NbPtS2Se2 (P-6m2)

NbPtS2Se2 was modelled from WReS2Se2 (P-6m2; itself made from WS2 by substitution) by replacing W by Nb, then replacing Re by Pt.

We optimised the atoms and lattice with plane-wave r2SCAN+D3(BJ) in VASP, keeping the symmetry.

Computing times, on virtual CPUs of a shared Intel Xeon server
Method | k-points | One run
r2SCAN+D3(BJ) (VASP) | 14×14×4 | not given
r2SCAN+D3(BJ) (GPAW) | 14×14×4 | 2.3 min on 8 CPUs
r2SCAN+rVV10 (VASP) | 14×14×4 | not given
One run is the wall time to compute the 6-atom cell from scratch, at fixed geometry with those k-points, plus any analysis of its bands, orbitals and charges, which differs between methods.

The formation energy's elemental references include the S8 molecule. The density of states is a broadened average over interpolated bands, and can be 20% or more from the value at the Fermi level itself.

The crystal is hexagonal (P-6m2). Its primitive cell in JSON:
{"lattice_angstrom": [[-1.7117, -2.9648, 0.0], [3.4234, 0.0, 0.0], [0.0, 0.0, 11.8242]], "species": ["S", "S", "Se", "Se", "Nb", "Pt"], "fractional": [[0.3333, 0.6667, 0.8717], [0.3333, 0.6667, 0.1283], [0.0, 0.0, 0.3674], [0.0, 0.0, 0.6326], [0.0, 0.0, 0.0], [0.3333, 0.6667, 0.5]]}

Property | r2SCAN+D3(BJ)
Formation energy (eV/atom) | −0.602
Volume per atom (Å³) | 20.00
Density of states at E_F (states/eV per atom) | 0.69

It has no band gap in r2SCAN+D3(BJ), and the states at the Fermi level are mainly Nb d, Se p and Pt d.